Cu2Fe2Nb2O9 (P-3c1)

The starting structure is that of Mg2Mn2Ta2O9 (P-3c1), with Mg replaced by Fe, Mn replaced by Cu, and Ta replaced by Nb.

Method
VASP relaxed the atoms and the lattice in PBE+U, with PBE PAW potentials (O, Fe_pv, Cu, Nb_pv), a 520 eV cutoff, Gaussian smearing of 0.05 eV, U = 5.3 eV on Fe d and 5×5×2 k-points along the computed cell's own vectors. r2SCAN was run once at that geometry, with no U, from the same starting spins. The spins are collinear and spin–orbit coupling is left out, so no moment has an orbital part. An atom's moment is the part within a sphere round it, so the atoms' moments needn't add up to the cell's. In a test, such moments on V to Ni lay typically 0.2 to 0.4 μB from measured ordered moments. In a test, a search of spin orders like the one below ended with antiparallel spins for three in four known antiferromagnets, and with parallel ones for seven in eight ferromagnets.

Computing times, on virtual CPUs of a shared Intel Xeon server
Method | k-points | Work | Runs | Total CPU time
PBE+U (VASP) | 5×5×2 | 1 cell of 30 atoms, relaxed | 8 | 14 h
r2SCAN (VASP) | 5×5×2 | 1 cell of 30 atoms, fixed geometry | 1 | 2.3 h
A total includes any relaxation, mostly from another method's geometry, and further runs for band edges, spin states, other properties or references, whose cells and meshes can differ.

A machine-learned potential finds that the relaxed structure, once disturbed, distorts and gains about 13 meV per atom or more. The PBE+U formation energy is against the pure elements, each relaxed by the same method but with no U on Fe. It includes the fitted corrections of Wang et al. (2021) that the Materials Project uses: −0.687 eV for each O and −2.256 eV for each Fe. In a test on known compounds, such values lay typically 0.05 eV per atom from measured enthalpies, and over 0.18 in one case of ten. It doesn't show whether the crystal is stable against other compounds.

Structure
The crystal is trigonal (P-3c1). Its 30-atom cell in fractional coordinates:
a, b, c = 5.232, 5.232, 14.423 Å; α, β, γ = 90°, 90°, 120°
O 0.3036 0 0.75
O 0.6964 0 0.25
O 0 0.3036 0.75
O 0 0.6964 0.25
O 0.6964 0.6964 0.75
O 0.3036 0.3036 0.25
O 0.3526 0.3159 0.5904
O 0.6474 0.6841 0.4096
O 0.6841 0.0367 0.5904
O 0.3159 0.3526 0.9096
O 0.3159 0.9633 0.4096
O 0.6841 0.6474 0.0904
O 0.9633 0.6474 0.5904
O 0.0367 0.6841 0.9096
O 0.0367 0.3526 0.4096
O 0.9633 0.3159 0.0904
O 0.6474 0.9633 0.9096
O 0.3526 0.0367 0.0904
Fe 0.3333 0.6667 0.8173
Fe 0.6667 0.3333 0.1827
Fe 0.6667 0.3333 0.6827
Fe 0.3333 0.6667 0.3173
Cu 0.3333 0.6667 0.5299
Cu 0.6667 0.3333 0.4701
Cu 0.6667 0.3333 0.9701
Cu 0.3333 0.6667 0.0299
Nb 0 0 0.6421
Nb 0 0 0.3579
Nb 0 0 0.8579
Nb 0 0 0.1421

Spin moments in μB, in the same order of atoms:
PBE+U: 0.00 0.00 0.00 0.00 0.00 0.00 −0.07 0.07 −0.07 0.07 0.07 −0.07 −0.07 0.07 0.07 −0.07 0.07 −0.07 4.22 −4.22 −4.22 4.22 −0.06 0.06 0.06 −0.06 0.01 −0.01 −0.01 0.01
r2SCAN: 0.00 0.00 0.00 0.00 0.00 0.00 −0.09 0.09 −0.09 0.09 0.09 −0.09 −0.09 0.09 0.09 −0.09 0.09 −0.09 3.99 −3.99 −3.99 3.99 −0.13 0.12 0.12 −0.13 0.02 −0.02 −0.02 0.02

Results
Net spin moment of the 30-atom cell: PBE+U gives 0.00 μB, r2SCAN gives 0.00 μB
Formation energy: PBE+U gives −2.017 eV/atom
Volume: PBE+U gives 11.40 Å³ per atom

In PBE+U the state given has antiparallel spins that cancel, and a gap at the computed k-points. Its spins started with sizes of 5 μB on Fe. The crystal was first relaxed from a start with parallel spins, and two other patterns of signs were then tried at that geometry. The lower lay 46 meV per atom of Fe below the first state, so it was relaxed in its turn and is the one given. The first had parallel spins, with a net moment of 20.00 μB for this cell. An order that wasn't tried may lie lower. The relaxation kept the symmetry of the atoms and their starting spins. Any distortions of under 0.02 Å were then averaged out.